Relaxed structures: ScB5N6

Hydrostatic pressure was applied to ScB5N6. The atoms and the lattice relaxed at each pressure.

ScB5N6 (R32), at 0.5 GPa, relaxed in PBE+D3(BJ) (VASP):
{"group": "R32", "cell": {"a": 4.622, "c": 18.189}, "sites": [["B", "6c", 0, 0, 0.3333], ["B", "9e", 0, 0.3328, 0.5], ["N", "9d", 0, 0.4219, 0], ["N", "9e", 0, 0.6655, 0.5], ["Sc", "3a", 0, 0, 0]]}

ScB5N6 (R32), at 1 GPa, relaxed in PBE+D3(BJ) (VASP):
{"group": "R32", "cell": {"a": 4.62, "c": 18.075}, "sites": [["B", "6c", 0, 0, 0.3333], ["B", "9e", 0, 0.3328, 0.5], ["N", "9d", 0, 0.4219, 0], ["N", "9e", 0, 0.6655, 0.5], ["Sc", "3a", 0, 0, 0]]}

ScB5N6 (R32), at 1.5 GPa, relaxed in PBE+D3(BJ) (VASP):
{"group": "R32", "cell": {"a": 4.618, "c": 17.833}, "sites": [["B", "6c", 0, 0, 0.3333], ["B", "9e", 0, 0.3328, 0.5], ["N", "9d", 0, 0.4219, 0], ["N", "9e", 0, 0.6654, 0.5], ["Sc", "3a", 0, 0, 0]]}
